Gd9W3MoP (P63/mmc)

The starting structure is that of Hf9Mo4P (P63/mmc), with Hf replaced by Gd, and the Mo on one of its sites replaced by W.

VASP relaxed the atoms and the lattice in PBE+U, with PBE PAW potentials (P, Mo_pv, Gd, W_sv), a 520 eV cutoff, Gaussian smearing of 0.1 eV, U = 6 eV on Gd f and 3×3×3 k-points along the computed cell's own vectors. The spins are collinear and spin–orbit coupling is left out, so no moment has an orbital part. An atom's moment is the part within a sphere round it, so the atoms' moments needn't add up to the cell's.

Computing times, on virtual CPUs of a shared server
Method | k-points | Work | Runs | Total CPU time
PBE+U (VASP) | 3×3×3 | 1 cell of 28 atoms, relaxed | 4 | 66 h
A total includes any relaxation, mostly from another method's geometry, and further runs for band edges, spin states, other properties or references, whose cells and meshes can differ.

A machine-learned potential finds that the relaxed structure, once disturbed, distorts and gains about 8 meV per atom or more. The PBE+U formation energy is against the pure elements, each relaxed by the same method, and has no fitted corrections. In a test on known compounds, such values lay typically 0.05 eV per atom from measured enthalpies, and over 0.18 in one case of ten. It doesn't show whether the crystal is stable against other compounds.

The crystal is hexagonal, P63/mmc (No. 194), with a = 9.428 Å, c = 9.345 Å. These and the sites are of the conventional cell, and the computed one has 28 atoms.

Element | Site | Position | Spin moment in PBE+U (μB)
P | 2c | 1/3, 2/3, 1/4 | −0.05
Mo | 2a | 0, 0, 0 | 0.00
Gd | 12k | 0.1946, 0.3892, 0.0535 | 7.03
Gd | 6h | 0.5384, 0.0768, 1/4 | 7.10
W | 6h | 0.1919, 0.0960, 1/4 | 0.09

Net spin moment of the 28-atom cell: PBE+U gives 138.75 μB
Formation energy: PBE+U gives 0.016 eV/atom
Volume: PBE+U gives 25.69 Å³ per atom

In PBE+U the state given has parallel spins, and no gap or one of under 0.1 eV. Its spins started with sizes of 7 μB on Gd. The crystal was relaxed from a start with parallel spins. No other order was tried, so the true one is left open. The relaxation kept the symmetry of the atoms and their starting spins. Any distortions of under 0.02 Å were then averaged out.